Monoclinic HfZrNb2O8 from first principles

HfZrNb2O8 was built from ZrTiO4 (Pmn21; itself made from TiO2 by substitution) by replacing 50% of the Zr by Hf in an ordered pattern, then replacing Ti by Nb.

Quantum ESPRESSO relaxed the cell in PBE, with GBRV 1.5 ultrasoft PBE pseudopotentials, cutoffs of 45 Ry for the orbitals and 360 Ry for the density, and Gaussian smearing of 0.1 eV. A copy was also relaxed with the machine-learned potential MACE-MPA-0.

Computing times, on virtual CPUs of a shared server
Method | k-points | One run
PBE (Quantum ESPRESSO) | 11×4×7 | 3.7 min on 8 CPUs
r2SCAN (VASP) | 11×4×7 | not given
MACE-MPA-0 | n/a | under 1 s on 1 CPU
One run is the wall time to compute the 12-atom cell from scratch, at fixed geometry with those k-points, plus any analysis of its bands, orbitals and charges, which differs between methods.

A machine-learned potential finds that this structure, once disturbed, distorts and gains at least 14 meV per atom. The density of states is a broadened average over interpolated bands, and can be 20% or more from the value at the Fermi level itself.

The crystal is monoclinic (Pm). Its primitive cell in fractional coordinates:
a, b, c = 3.131, 9.777, 4.906 Å; α, β, γ = 89.95°, 90°, 90°
O 0 0.7214 0.1935
O 0.5 0.4769 0.2929
O 0.5 0.7711 0.7009
O 0 0.5221 0.7922
O 0 0.2286 0.2004
O 0.5 0.9749 0.3089
O 0.5 0.2774 0.6952
O 0 0.0277 0.8121
Nb 0.5 0.622 0.9987
Nb 0 0.3772 0.4991
Hf 0.5 0.1273 0.0031
Zr 0 0.8736 0.5028

Property | PBE | MACE-MPA-0
Formation energy (eV/atom) | −2.938 | −3.063
Volume per atom (Å³) | 12.52 | 12.71
Bulk modulus (GPa) | n/a | 205
Density of states within 0.4 eV of E_F (states/eV per atom) | 0.40 | n/a

It has no band gap in PBE, and the states at the Fermi level are mainly Nb d.

At 0 K, MACE-MPA-0 finds it unstable, with imaginary vibration in a supercell of 48 atoms (down to 106i cm⁻¹).